Orthorhombic Sn3HgSeTe3 from first principles

Sn3HgSeTe3 was derived from Pb3HgSeTe3 (Amm2; itself made from PbTe by substitution) by replacing Pb by Sn.

The geometry is from PBEsol (VASP, 450 eV cutoff) under symmetry constraints. Values from the machine-learned potential SevenNet-0 follow a separate relaxation.

Computing times, on virtual CPUs of a shared server
Method | k-points | One run
PBEsol (VASP) | 6×4×4 | 3.5 min on 1 CPU
mBJ (VASP) | 6×4×4 | 2.9 min on 1 CPU
HSEsol (VASP) | 3×2×2 | 3.3 min on 2 CPUs
SevenNet-0 | n/a | 1.2 s on 1 CPU
One run is the wall time to compute the 8-atom cell from scratch, at fixed geometry with those k-points, plus any analysis of its bands, orbitals and charges, which differs between methods.

The crystal is orthorhombic (Amm2). Its primitive cell in POSCAR format:
Sn3HgSeTe3
1.0
4.4315 0 0
0 5.9456 4.524
0 -5.9456 4.524
Se Te Hg Sn
1 3 1 3
Direct
0 0.4722 0.4722
0 0.0141 0.0141
0.5 0.9605 0.4902
0.5 0.4902 0.9605
0.5 0.8061 0.8061
0 0.2511 0.7321
0.5 0.2738 0.2738
0 0.7321 0.2511

Hg has 4 Te at 2.89 to 2.91 Å.

Method | Formation energy (eV/atom) | Volume per atom (Å³) | Bulk modulus (GPa)
PBEsol | −0.251 | 29.80 | n/a
SevenNet-0 | −0.287 | 31.66 | 22

It has no band gap in PBEsol.

At 0 K, SevenNet-0 finds no imaginary vibration in a supercell of 64 atoms.